Relaxed structures: TaSe2

Sheets with different numbers of (0001) layers were taken from layered TaSe2, stacked as in the bulk. Each sheet stands free in vacuum, and its atoms and in-plane lattice relaxed.

A sheet of TaSe2 (P63/mmc), 1 layer, relaxed in r2SCAN+D3(BJ) (VASP):
3
Lattice="3.4974 0 0 -1.7487 3.0288 0 0 0 16.3483" pbc="T T F"
Se 0 2.019 6.545
Ta 0 0 8.174
Se 1.749 1.01 9.803

A sheet of TaSe2 (P63/mmc), 1 layer, relaxed in rev-vdW-DF2 (VASP):
3
Lattice="3.4748 0 0 -1.7374 3.0093 0 0 0 16.3483" pbc="T T F"
Se 0 2.006 6.515
Ta 0 0 8.174
Se 1.737 1.003 9.834

A sheet of TaSe2 (P63/mmc), 2 layers, relaxed in r2SCAN+D3(BJ) (VASP):
6
Lattice="3.4725 0 0 -1.7362 3.0072 0 0 0 22.6391" pbc="T T F"
Se 0 2.005 6.519
Ta 0 0 8.164
Se 1.736 1.002 9.797
Se 0 2.005 12.825
Ta 0 0 14.476
Se 0 2.005 16.13

A sheet of TaSe2 (P63/mmc), 2 layers, relaxed in rev-vdW-DF2 (VASP):
6
Lattice="3.4611 0 0 -1.7306 2.9974 0 0 0 22.6391" pbc="T T F"
Se 0 1.998 6.513
Ta 0 0 8.186
Se 1.731 0.999 9.848
Se 0 1.998 12.78
Ta 0 0 14.453
Se 0 1.998 16.13

A sheet of TaSe2 (P63/mmc), 4 layers, relaxed in r2SCAN+D3(BJ) (VASP):
12
Lattice="3.4706 0 0 -1.7353 3.0056 0 0 0 35.2159" pbc="T T F"
Se 0 2.004 6.502
Ta 0 0 8.148
Se 1.735 1.002 9.782
Se 0 2.004 12.794
Ta 0 0 14.444
Se 0 2.004 16.093
Se 1.735 1.002 19.113
Ta 0 0 20.752
Se 0 2.004 22.391
Se 1.735 1.002 25.435
Ta 0 0 27.086
Se 1.735 1.002 28.741

A sheet of TaSe2 (P63/mmc), 4 layers, relaxed in rev-vdW-DF2 (VASP):
12
Lattice="3.4602 0 0 -1.7301 2.9966 0 0 0 35.2159" pbc="T T F"
Se 0 1.998 6.538
Ta 0 0 8.213
Se 1.73 0.999 9.876
Se 0 1.998 12.793
Ta 0 0 14.467
Se 0 1.998 16.14
Se 1.73 0.999 19.061
Ta 0 0 20.73
Se 0 1.998 22.401
Se 1.73 0.999 25.345
Ta 0 0 27.018
Se 1.73 0.999 28.697
